Monoclinic ZrWVN2 from first principles

ZrWVN2 was derived from ZrWMoN2 (Cc; itself made from Zr3N2 by substitution) by replacing Mo by V.

We optimised the atoms and lattice with plane-wave r2SCAN in our DFT code, keeping the symmetry. For comparison we relaxed it with PBEsol (our DFT code).

Computing times, on virtual CPUs of a shared AMD EPYC server
Method | k-points | One run
r2SCAN (our DFT code) | 7×7×6 | 98 s on 1 CPU
PBEsol (our DFT code) | 7×7×6 | 61 s on 1 CPU
LAK (VASP) | 7×7×6 | not given
HSE06 (our DFT code) | 7×7×6 | 76 s on 6 CPUs
PBEsol+DMFT (w2dynamics) | 8×8×8 | not given
One run is the wall time to compute the 10-atom cell from scratch, at fixed geometry with those k-points, plus any analysis of its bands, orbitals and charges, which differs between methods. DMFT's k-points and times are for primitive cells, which can have fewer atoms, and one run covers its bands and all the iterations of its loop.

The resistivity is only the part that phonons cause in a perfect, ordered crystal, by the Boltzmann equation with harmonic phonons and no thermal expansion. In tests, half of 74 compounds measured 1.1 to 2 times r2SCAN's value, or 1.2 to 2.1 times PBEsol's, in part from their defects. A quarter measured more, carbides often several times as much, and a few about a third less than was computed. Spin-orbit coupling is left out, and can matter with W: in tests with Ta, W, Re, Ir and Pt, leaving it out put the resistivity 4 to 36% low. The mean over directions is the inverse of the mean conductivity, and is near a polycrystal's value.

Monoclinic, Cc (No. 9), with a = 8.875 Å, b = 5.220 Å, c = 5.956 Å, β = 121.6°
N 4a (0.096, 0.243, 0.017), 4a (0.402, 0.729, 0.481)
Zr 4a (0.499, 0.084, 0.750)
V 4a (0.342, 0.414, 0.251)
W 4a (0.160, 0.082, 0.750)

Method | Formation energy (eV/atom) | Volume per atom (Å³) | Resistivity from phonons at 300 K (mean over directions), in μΩ cm | Bulk modulus (GPa)
r2SCAN | −0.949 | 11.75 | 59.8 | n/a
PBEsol | −1.007 | 11.54 | 49.9 | 288

It has no band gap in r2SCAN, and the states at the Fermi level are mainly V d and W d. It has none in HSE06 either. Dynamical mean-field theory (PBEsol+DMFT in w2dynamics; U = 5.8 eV and J = 0.64 eV on V d; a static U of 6 eV on N p) describes the paramagnet at 600 K. Such results depend on U and J, and some true Mott insulators stay metals. The paramagnet is a Fermi liquid. It has a mass enhancement of 1.2 and no large unscreened d moment.

At 0 K, r2SCAN finds no imaginary vibration in a supercell of 80 atoms.